Magnetic moments of Pr4Mn3B6 (R-3m)

The starting structure is that of Tb4Fe3B6 (R-3m), with Tb replaced by Pr, and Fe replaced by Mn.

Method
VASP relaxed the atoms and the lattice in PBE, with PBE PAW potentials (B, Mn_pv, Pr_3), a 520 eV cutoff, Gaussian smearing of 0.1 eV and 6×6×6 k-points along the computed cell's own vectors. The spins are collinear and spin–orbit coupling is left out, so no moment has an orbital part. An atom's moment is the part within a sphere round it, so the atoms' moments needn't add up to the cell's. In a test, such moments on V to Ni lay typically 0.2 to 0.4 μB from measured ordered moments. In a test, a search of spin orders like the one below ended with antiparallel spins for three in four known antiferromagnets, and with parallel ones for seven in eight ferromagnets.

Computing times, on virtual CPUs of a shared Intel Xeon server
Method | k-points | Work | Runs | Total CPU time
PBE (VASP) | 6×6×6 | 1 cell of 26 atoms, relaxed | 11 | 37 h
A total includes any relaxation, mostly from another method's geometry, and further runs for band edges, spin states, other properties or references, whose cells and meshes can differ.

The 4f electrons of Pr are frozen in the core, as in Pr³⁺, so no computed moment includes theirs. By Hund's rules the free ion has 3.2 μB, from spin and orbit together, and a crystal's field can lower that. The PBE formation energy is against the pure elements, each relaxed by the same method, and has no fitted corrections. In a test on known compounds, such values lay typically 0.05 eV per atom from measured enthalpies, and over 0.18 in one case of ten. It doesn't show whether the crystal is stable against other compounds.

Structure
The crystal is trigonal (R-3m). Its 26-atom cell in POSCAR format:
Pr4Mn3B6
1.0
2.7254 -4.7205 0
-2.7254 -4.7205 0
-2.7254 1.5735 -15.6497
B Mn Pr
12 6 8
Direct
0.8346 0.4154 0.75
0.5 0.0846 0.75
0.1654 0.75 0.75
0.5 0.4154 0.75
0.8346 0.75 0.75
0.1654 0.0846 0.75
0.8346 0.9154 0.25
0.5 0.5846 0.25
0.1654 0.25 0.25
0.5 0.9154 0.25
0.8346 0.25 0.25
0.1654 0.5846 0.25
0 0 0
0.116 0.442 0.6739
0.884 0.058 0.8261
0 0.5 0.5
0.116 0.942 0.1739
0.884 0.558 0.3261
0.2554 0.3723 0.8831
0.7446 0.1277 0.6169
0.4122 0.7939 0.6183
0.5878 0.7061 0.8817
0.2554 0.8723 0.3831
0.7446 0.6277 0.1169
0.4122 0.2939 0.1183
0.5878 0.2061 0.3817

Spin moments in μB, without the 4f electrons of Pr, in the same order of atoms:
PBE: 0.00 0.00 0.00 0.00 0.00 0.00 0.00 0.00 0.00 0.00 0.00 0.00 3.84 1.78 −1.78 −3.84 −1.78 1.78 −0.03 0.03 0.04 −0.04 0.03 −0.03 −0.04 0.04

Results
Property | Method and value
Net spin moment of the 26-atom cell, without the 4f electrons of Pr | PBE gives 0.00 μB
Formation energy | PBE gives −0.285 eV/atom
Volume | PBE gives 15.49 Å³ per atom

In PBE the state given has antiparallel spins that cancel, and no gap or one of under 0.1 eV. Its spins started with sizes of 4 μB on Mn. The cell was doubled to hold this order. The crystal was first relaxed from a start with parallel spins, and two other patterns of signs were then tried at that geometry. The lower lay 38 meV per atom of Mn below the first state, so it was relaxed in its turn and is the one given. The first had antiparallel spins that don't cancel, with a net moment of 1.18 μB for this cell. An order that wasn't tried may lie lower. The relaxation kept the symmetry of the atoms and their starting spins. Any distortions of under 0.02 Å were then averaged out.